Relaxed structures: YSc2InN4

In YSc2InN4, every In atom was replaced by Al or Ga. Each began in the structure of YSc2InN4, and the atoms and the lattice relaxed within its symmetry.

YSc2AlN4 (R3m), relaxed in PBE:
{"group": "R3m", "cell": {"a": 3.204, "c": 31.134}, "sites": [["Al", "3a", 0, 0, 0.2524], ["N", "3a", 0, 0, 0.1225], ["N", "3a", 0, 0, 0.3724], ["N", "3a", 0, 0, 0.6223], ["N", "3a", 0, 0, 0.8834], ["Sc", "3a", 0, 0, 0.7472], ["Sc", "3a", 0, 0, 0.9969], ["Y", "3a", 0, 0, 0.5029]]}

YSc2GaN4 (R3m), held on the lattice of YSc2InN4, relaxed in PBE:
{"group": "R3m", "cell": {"a": 3.314, "c": 31.981}, "sites": [["Ga", "3a", 0, 0, 0.2517], ["N", "3a", 0, 0, 0.123], ["N", "3a", 0, 0, 0.3733], ["N", "3a", 0, 0, 0.6248], ["N", "3a", 0, 0, 0.8813], ["Sc", "3a", 0, 0, 0.747], ["Sc", "3a", 0, 0, 0.9972], ["Y", "3a", 0, 0, 0.5018]]}

YSc2GaN4 (R3m), held on the lattice of YSc2InN4, relaxed in r2SCAN:
{"group": "R3m", "cell": {"a": 3.296, "c": 31.866}, "sites": [["Ga", "3a", 0, 0, 0.2519], ["N", "3a", 0, 0, 0.1229], ["N", "3a", 0, 0, 0.373], ["N", "3a", 0, 0, 0.6242], ["N", "3a", 0, 0, 0.8816], ["Sc", "3a", 0, 0, 0.7471], ["Sc", "3a", 0, 0, 0.9971], ["Y", "3a", 0, 0, 0.5022]]}
